Relaxed structures: CuGeO3

In CuGeO3, one Cu atom in 6 was replaced by Mn, Ga or Bi. All runs used one cell of 30 atoms, in which the atoms and the lattice relaxed.

CuGeO3 (Pmma), spin-polarized, not the ground state, relaxed in r2SCAN+rVV10:
{"group": "Pmma", "cell": {"a": 8.185, "b": 2.939, "c": 4.843}, "sites": [["Cu", "2a", 0, 0, 0], ["Ge", "2f", 0.25, 0.5, 0.4342], ["O", "2e", 0.25, 0, 0.6406], ["O", "4j", 0.0765, 0.5, 0.225]]}

Mn substituting for Cu in CuGeO3 (Pmma), 1 in 6, spin-polarized, not the ground state, relaxed in r2SCAN+rVV10:
{"group": "P-1", "cell": {"a": 5.642, "b": 7.624, "c": 8.212, "alpha": 89.3, "beta": 89.06, "gamma": 82.44}, "sites": [["Cu", "1b", 0, 0, 0.5], ["Cu", "2i", 0.3327, 0.6671, 0.0003], ["Cu", "2i", 0.3327, 0.6646, 0.5], ["Ge", "2i", 0.1292, 0.3129, 0.2517], ["Ge", "2i", 0.2098, 0.3554, 0.7534], ["Ge", "2i", 0.4602, 0.9816, 0.2525], ["Mn", "1a", 0, 0, 0], ["O", "2i", 0.0126, 0.7564, 0.5746], ["O", "2i", 0.0164, 0.7694, 0.9148], ["O", "2i", 0.0963, 0.5474, 0.2414], ["O", "2i", 0.235, 0.1167, 0.7662], ["O", "2i", 0.3047, 0.9135, 0.0841], ["O", "2i", 0.3233, 0.9089, 0.4261], ["O", "2i", 0.3459, 0.4206, 0.5755], ["O", "2i", 0.3496, 0.4248, 0.9233], ["O", "2i", 0.4344, 0.2165, 0.2452]]}

Mn substituting for Cu in CuGeO3 (Pmma), 1 in 6, spin-polarized, not the ground state, relaxed in rVV10:
{"group": "P-1", "cell": {"a": 5.744, "b": 7.768, "c": 8.385, "alpha": 89.28, "beta": 89.02, "gamma": 82.55}, "sites": [["Cu", "1b", 0, 0, 0.5], ["Cu", "2i", 0.3321, 0.6676, 0.0004], ["Cu", "2i", 0.3325, 0.665, 0.4999], ["Ge", "2i", 0.1272, 0.3117, 0.2522], ["Ge", "2i", 0.2124, 0.3567, 0.7534], ["Ge", "2i", 0.458, 0.9808, 0.2531], ["Mn", "1a", 0, 0, 0], ["O", "2i", 0.012, 0.7565, 0.5722], ["O", "2i", 0.0188, 0.7716, 0.9142], ["O", "2i", 0.0947, 0.5464, 0.2402], ["O", "2i", 0.2369, 0.1175, 0.7668], ["O", "2i", 0.3005, 0.9125, 0.0851], ["O", "2i", 0.3235, 0.9095, 0.4287], ["O", "2i", 0.3464, 0.4209, 0.574], ["O", "2i", 0.3518, 0.4258, 0.924], ["O", "2i", 0.4334, 0.2161, 0.2444]]}

Ga substituting for Cu in CuGeO3 (Pmma), 1 in 6, spin-polarized, not the ground state, relaxed in r2SCAN+rVV10:
30
Lattice="0.0784 2.955 4.7512 0.0708 -5.9208 4.7579 8.307 0.0075 0.1281" pbc="T T T"
Ga 8.08 0.022 0.347
O 6.513 0.017 1.749
Ge 2.099 -1.458 2.131
Ge 6.355 -1.494 2.803
Ge 6.282 1.512 2.772
O 2.052 -2.941 3.107
O 2.074 0.01 3.141
O 4.793 1.444 3.642
O 4.826 -4.433 3.708
O 4.877 -1.443 3.695
O 7.751 -1.468 3.819
O 7.62 -4.505 3.932
O 7.589 1.563 3.945
Cu 0.087 -2.964 4.784
Cu 4.195 -2.939 4.774
Cu 0.09 0.011 4.78
Cu 4.205 -0.002 4.8
O 3.524 -4.423 5.839
O 0.783 1.552 5.803
O 0.705 -4.485 5.893
O 0.735 -1.476 5.869
O 3.593 -1.48 5.891
O 3.589 1.484 5.874
O 6.407 -2.957 6.514
O 6.457 -0.01 6.55
Ge 2.158 -4.437 6.897
Ge 2.155 -1.476 6.867
Ge 6.365 -1.49 7.527
O 2.083 -2.956 7.889
Cu 4.217 -2.967 9.498

Ga substituting for Cu in CuGeO3 (Pmma), 1 in 6, spin-polarized, not the ground state, relaxed in rVV10:
30
Lattice="0.0779 3.0162 4.8441 0.0705 -6.0449 4.8518 8.4553 0.0073 0.1274" pbc="T T T"
Ga 8.222 0.022 0.353
O 6.624 0.018 1.79
Ge 2.143 -1.489 2.159
Ge 6.382 1.544 2.835
Ge 6.461 -1.527 2.872
O 2.083 -3.004 3.153
O 2.1 0.01 3.191
O 4.856 1.478 3.717
O 4.881 -4.528 3.777
O 4.946 -1.474 3.775
O 7.896 -1.5 3.9
O 7.751 -4.593 4.018
O 7.724 1.588 4.028
Cu 0.087 -3.027 4.874
Cu 4.269 -3.005 4.871
Cu 0.089 0.011 4.869
Cu 4.284 0.001 4.9
O 0.797 1.574 5.899
O 0.726 -4.571 5.985
O 3.622 -4.521 5.969
O 0.742 -1.508 5.962
O 3.675 -1.513 6.003
O 3.68 1.52 5.996
O 6.517 -3.018 6.65
O 6.568 -0.013 6.688
Ge 2.204 -4.531 7.02
Ge 2.193 -1.507 6.981
Ge 6.46 -1.522 7.686
O 2.115 -3.017 8.028
Cu 4.293 -3.029 9.692

Bi substituting for Cu in CuGeO3 (Pmma), 1 in 6, spin-polarized, not the ground state, relaxed in r2SCAN+rVV10:
{"group": "P-1", "cell": {"a": 5.843, "b": 7.726, "c": 7.88, "alpha": 89.6, "beta": 81.47, "gamma": 89.16}, "sites": [["Bi", "1a", 0, 0, 0], ["Cu", "1c", 0, 0.5, 0], ["Cu", "2i", 0.3279, 0.4924, 0.6619], ["Cu", "2i", 0.3395, 0.9785, 0.6557], ["Ge", "2i", 0.1284, 0.7403, 0.3229], ["Ge", "2i", 0.206, 0.255, 0.3531], ["Ge", "2i", 0.4858, 0.695, 0.9893], ["O", "2i", 0.0101, 0.4317, 0.7598], ["O", "2i", 0.0319, 0.0747, 0.7231], ["O", "2i", 0.0918, 0.7366, 0.5516], ["O", "2i", 0.2283, 0.2398, 0.1218], ["O", "2i", 0.325, 0.8518, 0.8814], ["O", "2i", 0.3427, 0.508, 0.9178], ["O", "2i", 0.3451, 0.0735, 0.4253], ["O", "2i", 0.349, 0.4378, 0.412], ["O", "2i", 0.4111, 0.7659, 0.2079]]}

Bi substituting for Cu in CuGeO3 (Pmma), 1 in 6, spin-polarized, not the ground state, relaxed in rVV10:
{"group": "P-1", "cell": {"a": 5.91, "b": 7.968, "c": 8.204, "alpha": 88.76, "beta": 88.53, "gamma": 81.86}, "sites": [["Bi", "1a", 0, 0, 0], ["Cu", "1b", 0, 0, 0.5], ["Cu", "2i", 0.3302, 0.6636, 0.5021], ["Cu", "2i", 0.3398, 0.656, 0.0076], ["Ge", "2i", 0.1257, 0.3203, 0.2601], ["Ge", "2i", 0.2104, 0.3574, 0.749], ["Ge", "2i", 0.4671, 0.9794, 0.2765], ["O", "2i", 0.0101, 0.7569, 0.5636], ["O", "2i", 0.033, 0.7305, 0.9113], ["O", "2i", 0.0921, 0.5517, 0.2548], ["O", "2i", 0.2308, 0.1203, 0.7581], ["O", "2i", 0.3323, 0.9126, 0.4592], ["O", "2i", 0.3348, 0.8853, 0.1133], ["O", "2i", 0.3478, 0.4178, 0.5654], ["O", "2i", 0.3493, 0.4249, 0.9212], ["O", "2i", 0.4179, 0.2087, 0.2402]]}
